Relaxed structures: Mg2SeTe

In Mg2SeTe, one Se atom in 16 was replaced by S, Cl or Bi. All runs used one cell of 64 atoms, in which the atoms and the lattice relaxed.

S substituting for Se in Mg2SeTe (R3m), 1 in 16, relaxed in r2SCAN (our DFT code):
{"group": "R3m", "cell": {"a": 17.508, "c": 21.518}, "sites": [["Mg", "3a", 0, 0, 0.512], ["Mg", "3a", 0, 0, 0.9953], ["Mg", "9b", 0.0004, 0.5002, 0.512], ["Mg", "9b", 0.0832, 0.1665, 0.6662], ["Mg", "9b", 0.0833, 0.1665, 0.1781], ["Mg", "9b", 0.1604, 0.0802, 0.8466], ["Mg", "9b", 0.1667, 0.0834, 0.3327], ["Mg", "9b", 0.167, 0.334, 0.3331], ["Mg", "18c", 0, 0.2498, 0.9994], ["Mg", "18c", 0.0007, 0.251, 0.512], ["S", "3a", 0, 0, 0.8804], ["Se", "9b", 0.0834, 0.1669, 0.5467], ["Se", "9b", 0.1667, 0.3335, 0.2133], ["Se", "9b", 0.1668, 0.0834, 0.2131], ["Se", "18c", 0.0851, 0.4183, 0.5465], ["Te", "3a", 0, 0, 0.3823], ["Te", "9b", 0, 0.5, 0.3823], ["Te", "9b", 0.0826, 0.1653, 0.0481], ["Te", "9b", 0.166, 0.083, 0.7167], ["Te", "18c", 0.0832, 0.4165, 0.049]]}

S substituting for Se in Mg2SeTe (R3m), 1 in 16, relaxed in PBEsol (our DFT code):
{"group": "R3m", "cell": {"a": 17.45, "c": 21.449}, "sites": [["Mg", "3a", 0, 0, 0.5121], ["Mg", "3a", 0, 0, 0.9951], ["Mg", "9b", 0.0004, 0.5002, 0.5122], ["Mg", "9b", 0.0832, 0.1664, 0.6662], ["Mg", "9b", 0.0833, 0.1666, 0.1783], ["Mg", "9b", 0.1602, 0.0801, 0.8468], ["Mg", "9b", 0.1667, 0.0834, 0.3326], ["Mg", "9b", 0.167, 0.334, 0.333], ["Mg", "18c", 0, 0.2498, 0.9993], ["Mg", "18c", 0.0008, 0.251, 0.5122], ["S", "3a", 0, 0, 0.8802], ["Se", "9b", 0.0834, 0.1669, 0.5464], ["Se", "9b", 0.1667, 0.3335, 0.213], ["Se", "9b", 0.1668, 0.0834, 0.2128], ["Se", "18c", 0.0853, 0.4184, 0.5462], ["Te", "3a", 0, 0, 0.3825], ["Te", "9b", 0.0001, 0.5, 0.3825], ["Te", "9b", 0.0826, 0.1652, 0.0483], ["Te", "9b", 0.166, 0.083, 0.7169], ["Te", "18c", 0.0832, 0.4165, 0.0492]]}

S substituting for Se in Mg2SeTe (R3m), 1 in 16, relaxed in HSE06 (VASP):
{"group": "R3m", "cell": {"a": 17.487, "c": 21.502}, "sites": [["Mg", "3a", 0, 0, 0.512], ["Mg", "3a", 0, 0, 0.9952], ["Mg", "9b", 0.0004, 0.5002, 0.512], ["Mg", "9b", 0.0832, 0.1665, 0.6662], ["Mg", "9b", 0.0833, 0.1665, 0.1781], ["Mg", "9b", 0.1604, 0.0802, 0.8466], ["Mg", "9b", 0.1667, 0.0834, 0.3327], ["Mg", "9b", 0.167, 0.334, 0.333], ["Mg", "18c", 0, 0.2498, 0.9994], ["Mg", "18c", 0.0007, 0.251, 0.512], ["S", "3a", 0, 0, 0.8804], ["Se", "9b", 0.0834, 0.1669, 0.5467], ["Se", "9b", 0.1667, 0.3335, 0.2132], ["Se", "9b", 0.1668, 0.0834, 0.2131], ["Se", "18c", 0.0851, 0.4183, 0.5465], ["Te", "3a", 0, 0, 0.3823], ["Te", "9b", 0, 0.5, 0.3824], ["Te", "9b", 0.0826, 0.1652, 0.0481], ["Te", "9b", 0.166, 0.083, 0.7167], ["Te", "18c", 0.0832, 0.4165, 0.049]]}

Cl substituting for Se in Mg2SeTe (R3m), 1 in 16, relaxed in r2SCAN (our DFT code):
{"group": "R3m", "cell": {"a": 17.587, "c": 21.52}, "sites": [["Cl", "3a", 0, 0, 0.8816], ["Mg", "3a", 0, 0, 0.0006], ["Mg", "3a", 0, 0, 0.5125], ["Mg", "9b", 0.0831, 0.1663, 0.1783], ["Mg", "9b", 0.0836, 0.1672, 0.6661], ["Mg", "9b", 0.1665, 0.0832, 0.3325], ["Mg", "9b", 0.1667, 0.3335, 0.3329], ["Mg", "9b", 0.1674, 0.3347, 0.8456], ["Mg", "9b", 0.1784, 0.0892, 0.8443], ["Mg", "18c", 0.0825, 0.4158, 0.6664], ["Mg", "18c", 0.0847, 0.4171, 0.1788], ["Se", "9b", 0.0005, 0.5002, 0.8799], ["Se", "9b", 0.0832, 0.1665, 0.5467], ["Se", "9b", 0.166, 0.083, 0.2128], ["Se", "18c", 0.0006, 0.2517, 0.8801], ["Te", "3a", 0, 0, 0.3823], ["Te", "9b", 0.0833, 0.1666, 0.0475], ["Te", "9b", 0.1658, 0.0829, 0.7161], ["Te", "9b", 0.1667, 0.3335, 0.7156], ["Te", "18c", 0.0002, 0.2498, 0.3823]]}

Cl substituting for Se in Mg2SeTe (R3m), 1 in 16, relaxed in PBEsol (our DFT code):
{"group": "R3m", "cell": {"a": 17.53, "c": 21.45}, "sites": [["Cl", "3a", 0, 0, 0.8808], ["Mg", "3a", 0, 0, 0.0003], ["Mg", "3a", 0, 0, 0.5126], ["Mg", "9b", 0.0831, 0.1663, 0.1784], ["Mg", "9b", 0.0837, 0.1673, 0.6659], ["Mg", "9b", 0.1664, 0.0832, 0.3324], ["Mg", "9b", 0.1668, 0.3336, 0.3329], ["Mg", "9b", 0.1674, 0.3348, 0.8458], ["Mg", "9b", 0.1771, 0.0885, 0.8447], ["Mg", "18c", 0.0824, 0.4157, 0.6663], ["Mg", "18c", 0.0846, 0.4171, 0.179], ["Se", "9b", 0.0005, 0.5003, 0.8796], ["Se", "9b", 0.0833, 0.1665, 0.5464], ["Se", "9b", 0.1659, 0.0829, 0.2125], ["Se", "18c", 0.0007, 0.2517, 0.8798], ["Te", "3a", 0, 0, 0.3825], ["Te", "9b", 0.0833, 0.1666, 0.0477], ["Te", "9b", 0.1656, 0.0828, 0.7162], ["Te", "9b", 0.1667, 0.3335, 0.7159], ["Te", "18c", 0.0002, 0.2498, 0.3825]]}

Cl substituting for Se in Mg2SeTe (R3m), 1 in 16, relaxed in HSE06 (VASP):
{"group": "R3m", "cell": {"a": 17.569, "c": 21.504}, "sites": [["Cl", "3a", 0, 0, 0.882], ["Mg", "3a", 0, 0, 0.0006], ["Mg", "3a", 0, 0, 0.5125], ["Mg", "9b", 0, 0.5, 0.9995], ["Mg", "9b", 0.0831, 0.1662, 0.1783], ["Mg", "9b", 0.0837, 0.1673, 0.6661], ["Mg", "9b", 0.1664, 0.0832, 0.3325], ["Mg", "9b", 0.1674, 0.3348, 0.8455], ["Mg", "9b", 0.1797, 0.0898, 0.844], ["Mg", "18c", 0, 0.2509, 0.9998], ["Mg", "18c", 0.0848, 0.4172, 0.1788], ["Se", "9b", 0.0005, 0.5003, 0.8799], ["Se", "9b", 0.0832, 0.1664, 0.5467], ["Se", "9b", 0.166, 0.083, 0.2128], ["Se", "18c", 0.0006, 0.2519, 0.8801], ["Te", "3a", 0, 0, 0.3823], ["Te", "9b", 0.0833, 0.1666, 0.0476], ["Te", "9b", 0.1658, 0.0829, 0.7159], ["Te", "9b", 0.1667, 0.3335, 0.7157], ["Te", "18c", 0.0002, 0.2498, 0.3824]]}

Bi substituting for Se in Mg2SeTe (R3m), 1 in 16, spin-polarized, relaxed in r2SCAN (our DFT code):
{"group": "R3m", "cell": {"a": 17.639, "c": 21.524}, "sites": [["Bi", "3a", 0, 0, 0.8722], ["Mg", "3a", 0, 0, 0.011], ["Mg", "3a", 0, 0, 0.5121], ["Mg", "9b", 0.001, 0.5005, 0.9993], ["Mg", "9b", 0.0831, 0.1663, 0.667], ["Mg", "9b", 0.0835, 0.167, 0.1788], ["Mg", "9b", 0.166, 0.083, 0.3323], ["Mg", "9b", 0.167, 0.334, 0.8452], ["Mg", "9b", 0.1829, 0.0915, 0.8459], ["Mg", "18c", 0.0816, 0.4144, 0.666], ["Mg", "18c", 0.0869, 0.4178, 0.1787], ["Se", "9b", 0.0007, 0.5003, 0.8798], ["Se", "9b", 0.0828, 0.1656, 0.547], ["Se", "9b", 0.1659, 0.0829, 0.2125], ["Se", "18c", 0.0003, 0.2565, 0.8799], ["Te", "3a", 0, 0, 0.382], ["Te", "9b", 0, 0.5, 0.382], ["Te", "9b", 0.0852, 0.1704, 0.0486], ["Te", "9b", 0.1682, 0.0841, 0.7151], ["Te", "18c", 0.0844, 0.4177, 0.0488]]}

Bi substituting for Se in Mg2SeTe (R3m), 1 in 16, spin-polarized, relaxed in PBEsol (our DFT code):
{"group": "R3m", "cell": {"a": 17.585, "c": 21.435}, "sites": [["Bi", "3a", 0, 0, 0.8712], ["Mg", "3a", 0, 0, 0.0092], ["Mg", "3a", 0, 0, 0.5123], ["Mg", "9b", 0.0008, 0.5004, 0.9994], ["Mg", "9b", 0.0831, 0.1662, 0.6672], ["Mg", "9b", 0.0834, 0.1668, 0.1787], ["Mg", "9b", 0.166, 0.083, 0.332], ["Mg", "9b", 0.1669, 0.3339, 0.8453], ["Mg", "9b", 0.1832, 0.0916, 0.8467], ["Mg", "18c", 0.0815, 0.4143, 0.6659], ["Mg", "18c", 0.0872, 0.418, 0.1789], ["Se", "9b", 0.0009, 0.5004, 0.8796], ["Se", "9b", 0.0827, 0.1655, 0.5469], ["Se", "9b", 0.1659, 0.083, 0.212], ["Se", "18c", 0.0005, 0.2569, 0.8796], ["Te", "3a", 0, 0, 0.3821], ["Te", "9b", 0.0852, 0.1703, 0.0484], ["Te", "9b", 0.1667, 0.3334, 0.7154], ["Te", "9b", 0.168, 0.084, 0.7157], ["Te", "18c", 0, 0.2488, 0.3823]]}

Bi substituting for Se in Mg2SeTe (R3m), 1 in 16, spin-polarized, relaxed in HSE06 (VASP):
{"group": "R3m", "cell": {"a": 17.618, "c": 21.51}, "sites": [["Bi", "3a", 0, 0, 0.872], ["Mg", "3a", 0, 0, 0.0117], ["Mg", "3a", 0, 0, 0.5121], ["Mg", "9b", 0.0009, 0.5004, 0.9993], ["Mg", "9b", 0.0831, 0.1662, 0.667], ["Mg", "9b", 0.0835, 0.167, 0.1788], ["Mg", "9b", 0.1661, 0.083, 0.3323], ["Mg", "9b", 0.167, 0.334, 0.8451], ["Mg", "9b", 0.183, 0.0915, 0.8459], ["Mg", "18c", 0.0816, 0.4144, 0.6659], ["Mg", "18c", 0.0868, 0.4178, 0.1787], ["Se", "9b", 0.0007, 0.5003, 0.8798], ["Se", "9b", 0.0828, 0.1656, 0.547], ["Se", "9b", 0.1659, 0.0829, 0.2124], ["Se", "18c", 0.0004, 0.2565, 0.8799], ["Te", "3a", 0, 0, 0.382], ["Te", "9b", 0, 0.5, 0.382], ["Te", "9b", 0.0853, 0.1705, 0.0486], ["Te", "9b", 0.1682, 0.0841, 0.7151], ["Te", "18c", 0, 0.2489, 0.3821]]}
